Relaxed structures: BiYO2Te

A uniaxial stress strained BiYO2Te along [100]. Positive strain is tensile. The atoms and the rest of the lattice relaxed, so that the only stress is the imposed one.

BiYO2Te (I4mm), relaxed in PBE+D3(BJ) (VASP):
{"group": "I4mm", "cell": {"a": 3.94, "c": 12.472}, "sites": [["Bi", "2a", 0, 0, 0.345], ["O", "4b", 0, 0.5, 0.2459], ["Te", "2a", 0, 0, 0.0056], ["Y", "2a", 0, 0, 0.6575]]}

BiYO2Te (I4mm), +0.8% uniaxial strain along [100], relaxed in PBE+D3(BJ) (VASP):
{"group": "Imm2", "cell": {"a": 3.931, "b": 3.971, "c": 12.442}, "sites": [["Bi", "2b", 0, 0.5, 0.655], ["O", "2a", 0, 0, 0.2547], ["O", "2a", 0, 0, 0.7536], ["Te", "2b", 0, 0.5, 0.9945], ["Y", "2b", 0, 0.5, 0.3422]]}

BiYO2Te (I4mm), +1.6% uniaxial strain along [100], relaxed in PBE+D3(BJ) (VASP):
{"group": "Imm2", "cell": {"a": 3.924, "b": 4.003, "c": 12.413}, "sites": [["Bi", "2b", 0, 0.5, 0.6551], ["O", "2a", 0, 0, 0.2553], ["O", "2a", 0, 0, 0.7531], ["Te", "2b", 0, 0.5, 0.9947], ["Y", "2b", 0, 0.5, 0.3418]]}

BiYO2Te (I4mm), +2.4% uniaxial strain along [100], relaxed in PBE+D3(BJ) (VASP):
{"group": "Imm2", "cell": {"a": 3.916, "b": 4.034, "c": 12.384}, "sites": [["Bi", "2a", 0, 0, 0.6551], ["O", "2b", 0, 0.5, 0.2558], ["O", "2b", 0, 0.5, 0.7527], ["Te", "2a", 0, 0, 0.9948], ["Y", "2a", 0, 0, 0.3415]]}

BiYO2Te (I4mm), +2.4% uniaxial strain along [100], other dimensions held, relaxed in PBE+D3(BJ) (VASP):
{"group": "Imm2", "cell": {"a": 3.94, "b": 4.034, "c": 12.471}, "sites": [["Bi", "2a", 0, 0, 0.6557], ["O", "2b", 0, 0.5, 0.2555], ["O", "2b", 0, 0.5, 0.7531], ["Te", "2a", 0, 0, 0.9949], ["Y", "2a", 0, 0, 0.3408]]}
